Trigonal CaZn3SeTe3 from first principles

This crystal was built from MgZn3SeTe3 (R3m; itself made from ZnTe by substitution) by replacing Mg by Ca.

Structure relaxed by r2SCAN in our DFT code. Also run on that structure: G0W0@HSE06 (VASP). Relaxed separately: PBEsol (our DFT code).

Computing times, on virtual CPUs of a shared AMD EPYC server
Method | k-points | One run
r2SCAN (our DFT code) | 6×6×6 | 78 s on 1 CPU
PBEsol (our DFT code) | 6×6×6 | 48 s on 1 CPU
mBJ (VASP) | 6×6×6 | not given
HSE06 (our DFT code) | 4×4×4 | 87 s on 2 CPUs
DSH (VASP) | 4×4×4 | not given
G0W0@HSE06 (VASP) | 3×3×3 | not given
evGW0@r2SCAN (VASP) | 3×3×3 | not given
One run is the wall time to compute the 8-atom cell from scratch, at fixed geometry with those k-points, plus any analysis of its bands, orbitals and charges, which differs between methods. One run of DSH (VASP) leaves out the run for its permittivity.

The G0W0@HSE06 gap is rough, as its basis and k-mesh aren't fully converged. Spin-orbit coupling is left out of the properties listed below, though the crystal holds Te.

The crystal is trigonal (R3m). Its primitive cell in JSON:
{"lattice_angstrom": [[-2.1913, 3.7954, 0.0], [2.1913, 3.7954, 0.0], [-2.1913, -1.2651, -14.5669]], "species": ["Ca", "Zn", "Zn", "Zn", "Se", "Te", "Te", "Te"], "fractional": [[0.6216, 0.7568, 0.1352], [0.8731, 0.2539, 0.3808], [0.1263, 0.7474, 0.6211], [0.3797, 0.2406, 0.8609], [0.9295, 0.1411, 0.2116], [0.187, 0.6261, 0.4391], [0.4402, 0.1195, 0.6793], [0.6927, 0.6146, 0.9219]]}

At 0 K, r2SCAN finds a vibration that is very soft or unstable.

Property | Method and value
Band gap (eV) | r2SCAN gives 1.81, G0W0@HSE06 gives 2.72, PBEsol gives 1.28
Formation energy (eV/atom) | r2SCAN gives −0.895, PBEsol gives −0.700
Volume per atom (Å³) | r2SCAN gives 30.29, PBEsol gives 29.55
Harmonic-mean electron mass (m_e) | r2SCAN gives 0.138, PBEsol gives 0.110

In r2SCAN the gap is nearly direct; the valence edge is mainly Te p; the conduction edge is mainly Zn s and Te s. The self-consistent evGW0@r2SCAN in the program VASP gives a band gap of 2.66 eV. TM in the program VASP has no result, as its relaxation didn't settle in 14 steps.